Relaxed structures: PdInF6

In PdInF6, every In atom was replaced by Al or Ga. Each began in the structure of PdInF6, and the atoms and the lattice relaxed within its symmetry.

PdInF6 (C2/m), relaxed in rev-vdW-DF2 (VASP):
{"group": "C2/m", "cell": {"a": 5.312, "b": 8.313, "c": 5.248, "beta": 104.45}, "sites": [["F", "4i", 0.2294, 0.5, 0.2413], ["F", "8j", 0.2211, 0.1565, 0.2422], ["In", "2d", 0, 0.5, 0.5], ["Pd", "2a", 0, 0, 0]]}

PdAlF6 (C2/m), relaxed in rev-vdW-DF2 (VASP):
{"group": "C2/m", "cell": {"a": 4.922, "b": 8.383, "c": 4.913, "beta": 105.94}, "sites": [["Al", "2d", 0, 0.5, 0.5], ["F", "4i", 0.2277, 0.5, 0.277], ["F", "8j", 0.235, 0.3519, 0.7386], ["Pd", "2a", 0, 0, 0]]}

PdGaF6 (C2/m), relaxed in rev-vdW-DF2 (VASP):
{"group": "C2/m", "cell": {"a": 5.03, "b": 8.386, "c": 5.037, "beta": 105.62}, "sites": [["F", "4i", 0.2303, 0.5, 0.2685], ["F", "8j", 0.2496, 0.3485, 0.748], ["Ga", "2d", 0, 0.5, 0.5], ["Pd", "2a", 0, 0, 0]]}

PdAlF6 (C2/m), held on the lattice of PdInF6, relaxed in r2SCAN+rVV10 (VASP):
{"group": "C2/m", "cell": {"a": 5.267, "b": 8.074, "c": 5.195, "beta": 104.4}, "sites": [["Al", "2d", 0, 0.5, 0.5], ["F", "4i", 0.214, 0.5, 0.2847], ["F", "8j", 0.242, 0.3553, 0.7442], ["Pd", "2a", 0, 0, 0]]}

PdAlF6 (C2/m), held on the lattice of PdInF6, relaxed in rev-vdW-DF2 (VASP):
{"group": "C2/m", "cell": {"a": 5.311, "b": 8.314, "c": 5.248, "beta": 104.45}, "sites": [["Al", "2d", 0, 0.5, 0.5], ["F", "4i", 0.2124, 0.5, 0.2855], ["F", "8j", 0.2444, 0.3578, 0.7455], ["Pd", "2a", 0, 0, 0]]}
